Computed properties of Bi2NiAlO6 (R3)

This crystal was modelled from Bi2FeAlO6 (R3; itself made from BiFeO3 by substitution) by replacing Fe by Ni.

How was it computed?
VASP relaxed the cell in PBEsol, with PBE PAW potentials (O, Al, Ni, Bi_d), a 520 eV cutoff, Gaussian smearing of 0.1 eV. A copy was also relaxed with the machine-learned potential PET-OMat-S.

Computing times, on virtual CPUs of a shared server
Method | k-points | One run
PBEsol (VASP) | 8×8×8 | 3 min on 8 CPUs
PET-OMat-S | n/a | under 1 s on 1 CPU
One run is the wall time to compute the 10-atom cell from scratch, at fixed geometry with those k-points, plus any analysis of its bands, orbitals and charges, which differs between methods.

The density of states is a broadened average over interpolated bands, and can be 20% or more from the value at the Fermi level itself. PBEsol often misses the gap of magnetic compounds like this one. The spins were started parallel, and another order may lie lower.

Where are the atoms?
data_Bi2NiAlO6
_symmetry_space_group_name_H-M 'R3'
_symmetry_Int_Tables_number 146
_cell_length_a 5.408
_cell_length_b 5.408
_cell_length_c 13.227
_cell_angle_alpha 90
_cell_angle_beta 90
_cell_angle_gamma 120
loop_
_atom_site_label
_atom_site_fract_x
_atom_site_fract_y
_atom_site_fract_z
O1 0.3506 0.2333 0.2091
O2 0.0092 0.447 0.0436
Al1 0 0 0.7808
Ni1 0 0 0.284
Bi1 0 0 0.5119
Bi2 0 0 0.0113

What is known of its stability?
At 0 K, PET-OMat-S finds no imaginary vibration in a supercell of 80 atoms.

What does the calculation predict?
Property | PBEsol | PET-OMat-S
Formation energy (eV/atom) | −1.575 | n/a
Spin moment per atom (μB) | 0.10 | n/a
Volume per atom (Å³) | 11.17 | 12.17
Bulk modulus (GPa) | n/a | 113
Density of states at E_F (states/eV per atom) | 0.33 | n/a

It has no band gap in PBEsol, and the states at the Fermi level are mainly Ni d and O p.